Relaxed structures: Pb4S2SeTe

Films of Pb4S2SeTe with (100) faces were cut to different thicknesses. Each has the bulk's composition, and bare surfaces. Indices refer to the conventional cell of the ordered crystal (C2/m). On the hexagonal axes of the simpler crystal in which Se and Te aren't told apart, (100) is of the type {0001}. The in-plane lattice was held at the bulk's, and all atoms relaxed.

The (100) surface of Pb4S2SeTe (C2/m), 14.0 Å film, relaxed in r2SCAN (VASP):
16
Lattice="4.3601 0 0 0 7.5428 0 0 0 26.8692" pbc="T T F"
S 0 2.666 6.421
Pb 0 0.346 7.646
Pb 2.18 3.769 7.758
Te 2.18 1.24 9.583
Se 0 5.007 9.995
Pb 2.18 6.089 11.63
Pb 0 2.725 11.818
S 2.18 3.748 13.33
S 0 7.534 13.539
Pb 2.18 1.015 15.051
Pb 0 5.193 15.239
Se 2.18 6.275 16.874
Te 0 2.499 17.287
Pb 0 7.513 19.111
Pb 2.18 3.394 19.223
S 2.18 1.073 20.449

The (100) surface of Pb4S2SeTe (C2/m), 14.0 Å film, relaxed in PBEsol (Quantum ESPRESSO):
16
Lattice="4.3041 0 0 0 7.445 0 0 0 26.8692" pbc="T T F"
S 0 2.521 6.575
Pb 0 0.245 7.9
Pb 2.152 3.671 7.875
Te 2.152 1.233 9.804
Se 0 4.934 9.996
Pb 2.152 6.001 11.668
Pb 0 2.682 11.893
S 0 0.006 13.409
S 2.152 3.685 13.46
Pb 2.152 1.009 14.976
Pb 0 5.135 15.201
Se 2.152 6.202 16.874
Te 0 2.458 17.065
Pb 0 0.02 18.995
Pb 2.152 3.446 18.969
S 2.152 1.17 20.294
